Tetragonal CuZn2AlTe4 from first principles

The starting structure is a calculated one from the Alexandria database (agm004872905).

r2SCAN: meta-GGA DFT (our DFT code), gave the structure
HSE06: hybrid DFT (our DFT code), at the r2SCAN geometry
PBEsol: plane-wave DFT (our DFT code), relaxed for itself
PBEsol+U: plane-wave DFT (VASP; U = 5.2 eV on Cu d, U = 7.5 eV on Zn d), relaxed for itself

Computing times, on virtual CPUs of a shared AMD EPYC server
Method | k-points | One run
r2SCAN (our DFT code) | 6×6×6 | 64 s on 1 CPU
PBEsol (our DFT code) | 6×6×6 | 88 s on 1 CPU
PBEsol+U (VASP) | 6×6×6 | not given
r2SCAN+D4 (our DFT code) | 6×6×6 | 41 s on 1 CPU
HSE06 (our DFT code) | 4×4×4 | 79 s on 2 CPUs
DD-RSH-CAM (VASP) | 4×4×4 | not given
One run is the wall time to compute the 8-atom cell from scratch, at fixed geometry with those k-points, plus any analysis of its bands, orbitals and charges, which differs between methods. One run of DD-RSH-CAM (VASP) leaves out the run for its permittivity.

Spin-orbit coupling is left out of the properties listed below, though the crystal holds Te.

data_CuZn2AlTe4
_symmetry_space_group_name_H-M 'I-42m'
_symmetry_Int_Tables_number 121
_cell_length_a 6.078
_cell_length_b 6.078
_cell_length_c 12.117
_cell_angle_alpha 90
_cell_angle_beta 90
_cell_angle_gamma 90
loop_
_atom_site_label
_atom_site_fract_x
_atom_site_fract_y
_atom_site_fract_z
Al1 0 0 0.5
Cu1 0 0 0
Zn1 0 0.5 0.25
Te1 0.2538 0.2538 0.3775

Al has 4 Te at 2.64 Å; Zn has 4 Te at 2.65 Å; Cu has 4 Te at 2.58 Å.

At 0 K, r2SCAN finds no imaginary vibration at the zone centre.

Property | r2SCAN | HSE06 | PBEsol | PBEsol+U
Band gap (eV) | 1.64 | 2.19 | 1.14 | 1.54
Formation energy (eV/atom) | −0.496 | n/a | −0.346 | n/a
Volume per atom (Å³) | 27.97 | n/a | 27.36 | 27.19
Mean static permittivity | 10.4 | n/a | n/a | n/a
Bulk modulus (GPa) | n/a | n/a | 54 | n/a
Harmonic-mean electron mass (m_e) | 0.126 | n/a | 0.093 | 0.112
Harmonic-mean hole mass (m_e) | 0.32 | n/a | 0.24 | 0.29

In r2SCAN the gap is direct; the valence edge is mainly Te p and Cu d; the conduction edge is mainly Zn s and Te s.